Relaxed structures: HfNb3C4

In HfNb3C4, one Nb atom in 12 (site 2 of 2) was replaced by Cr or Mo. All runs used one cell of 32 atoms, in which the atoms and the lattice relaxed.

Cr substituting for Nb (site 2 of 2) in HfNb3C4 (R-3m), 1 in 12, spin-polarized, relaxed in PBEsol (VASP):
{"group": "R-3m", "cell": {"a": 6.314, "c": 30.982}, "sites": [["C", "6c", 0, 0, 0.1259], ["C", "6c", 0, 0, 0.3771], ["C", "18h", 0.0013, 0.5007, 0.3772], ["C", "18h", 0.006, 0.503, 0.1266], ["Cr", "3b", 0, 0, 0.5], ["Hf", "3a", 0, 0, 0], ["Hf", "9e", 0, 0.5, 0], ["Nb", "6c", 0, 0, 0.2494], ["Nb", "9d", 0, 0.5, 0.5], ["Nb", "18h", 0.0018, 0.5009, 0.2478]]}

Mo substituting for Nb (site 2 of 2) in HfNb3C4 (R-3m), 1 in 12, relaxed in PBEsol (VASP):
{"group": "R-3m", "cell": {"a": 6.333, "c": 31.002}, "sites": [["C", "6c", 0, 0, 0.1258], ["C", "6c", 0, 0, 0.3771], ["C", "18h", 0.0005, 0.5002, 0.1259], ["C", "18h", 0.0005, 0.5003, 0.3769], ["Hf", "3a", 0, 0, 0], ["Hf", "9e", 0, 0.5, 0], ["Mo", "3b", 0, 0, 0.5], ["Nb", "6c", 0, 0, 0.2488], ["Nb", "9d", 0, 0.5, 0.5], ["Nb", "18h", 0.0012, 0.5006, 0.248]]}
